Relaxed structures: VTaC2

In VTaC2, every V atom was replaced by Nb or Hf. Each began in the structure of VTaC2, and the atoms and the lattice relaxed within its symmetry.

HfTaC2 (P4/mmm), held on the lattice of VTaC2, relaxed in PBEsol (GPAW):
{"group": "P4/mmm", "cell": {"a": 3.056, "c": 4.303}, "sites": [["C", "1b", 0, 0, 0.5], ["C", "1c", 0.5, 0.5, 0], ["Hf", "1a", 0, 0, 0], ["Ta", "1d", 0.5, 0.5, 0.5]]}
